Orthorhombic Zr3VMo2Ge4 from first principles

This crystal was built from Ti2MoGe2 (P4/mbm) by replacing Ti by V, then replacing 75% of the V by Zr in an ordered pattern.

How was it computed?
Our DFT code relaxed the cell in r2SCAN, with our DFT code's soft PAW datasets, plane waves to 500 eV, Gaussian smearing of 0.1 eV. A copy was also relaxed with PBEsol (our DFT code) and the machine-learned potential PET-OMat-S.

Computing times, on virtual CPUs of a shared AMD EPYC server
Method | k-points | One run
r2SCAN (our DFT code) | 5×5×10 | 1.9 min on 1 CPU
PBEsol (our DFT code) | 5×5×10 | 74 s on 1 CPU
TM (VASP) | 5×5×10 | not given
LAK (VASP) | 5×5×10 | not given
PET-OMat-S | n/a | under 1 s on 1 CPU
One run is the wall time to compute the 10-atom cell from scratch, at fixed geometry with those k-points, plus any analysis of its bands, orbitals and charges, which differs between methods.

The density of states is a broadened average over interpolated bands, and can be 20% or more from the value at the Fermi level itself.

Where are the atoms?
data_Zr3VMo2Ge4
_symmetry_space_group_name_H-M 'Amm2'
_symmetry_Int_Tables_number 38
_cell_length_a 3.735
_cell_length_b 9.709
_cell_length_c 9.403
_cell_angle_alpha 90
_cell_angle_beta 90
_cell_angle_gamma 90
loop_
_atom_site_label
_atom_site_fract_x
_atom_site_fract_y
_atom_site_fract_z
Zr1 0 0.1739 0.4952
Zr2 0 0 0.833
V1 0 0 0.1683
Ge1 0.5 0.1281 0.0113
Ge2 0.5 0 0.6289
Ge3 0.5 0 0.3518
Mo1 0.5 0.2524 0.2526

What does the calculation predict?
Property | Method and value
Formation energy (eV/atom) | r2SCAN gives −0.563, PBEsol gives −0.582, PET-OMat-S gives −0.520
Volume per atom (Å³) | r2SCAN gives 17.05, PBEsol gives 16.66, PET-OMat-S gives 17.24
Bulk modulus (GPa) | r2SCAN gives 166, PBEsol gives 170, PET-OMat-S gives 151
Density of states within 0.4 eV of E_F (states/eV per atom) | r2SCAN gives 0.54, PBEsol gives 0.61

It has no band gap in r2SCAN, and the states at the Fermi level are mainly V d, Mo d and Zr d.

What is known of its stability?
At 0 K, PBEsol finds no imaginary vibration at the zone centre. Its r2SCAN energy of mixing from V2MoGe2 and Zr2MoGe2 in the P4/mbm structure is +39 meV/atom.